Crystal record: SrPt2ZnGe (I-4m2)

The starting structure is a calculated one from the Alexandria database (agm005015760).

Structure relaxed by r2SCAN in our DFT code. Also run on that structure: the hybrid HSE06 (our DFT code). Relaxed separately: PBEsol (our DFT code) and the machine-learned potential PET-OMAD-S.

Computing times, on virtual CPUs of a shared Intel Xeon server
Method | k-points | One run
r2SCAN (our DFT code) | 9×9×9 | 2.3 min on 4 CPUs
r2SCAN (GPAW) | 9×9×9 | not given
PBEsol (our DFT code) | 9×9×9 | 6.6 min on 1 CPU
r2SCAN+SOC (our DFT code) | 9×9×9 | 10 min on 2 CPUs
HSE06 (our DFT code) | 9×9×9 | 2.8 min on 8 CPUs
HISS (our DFT code) | 9×9×9 | 2.4 min on 8 CPUs
PET-OMAD-S | n/a | under 1 s on 1 CPU
One run is the wall time to compute the 5-atom cell from scratch, at fixed geometry with those k-points, plus any analysis of its bands, orbitals and charges, which differs between methods.

HSE06 tends to make a metal's bands too wide and its moments too large, so a GGA is often nearer to measurement. The density of states is a broadened average over interpolated bands, and can be 20% or more from the value at the Fermi level itself.

The crystal is tetragonal (I-4m2). Its primitive cell in POSCAR format:
SrPt2ZnGe
1.0
0 -4.3933 0
-4.3933 0 0
2.1966 -2.1966 -5.1743
Zn Ge Sr Pt
1 1 1 2
Direct
0.25 0.25 0.5
0.75 0.75 0.5
0 0 0
0.3693 0.6307 0.2613
0.6307 0.3693 0.7387

Property | r2SCAN | HSE06 | PBEsol | PET-OMAD-S
Formation energy (eV/atom) | −0.772 | n/a | −0.691 | −0.700
Volume per atom (Å³) | 19.97 | n/a | 19.58 | 19.54
Bulk modulus (GPa) | n/a | n/a | 106 | 105
Density of states at E_F (states/eV per atom) | 0.50 | 0.42 | 0.53 | n/a
Shear modulus (GPa) | n/a | n/a | 18 | 22
Debye temperature from elasticity (K) | n/a | n/a | 164 | 180
Highest phonon at Γ (cm⁻¹) | n/a | n/a | 203 | 207

It has no band gap in r2SCAN. It has none in HSE06 or HISS either.

At 0 K, PBEsol finds no imaginary vibration at the zone centre.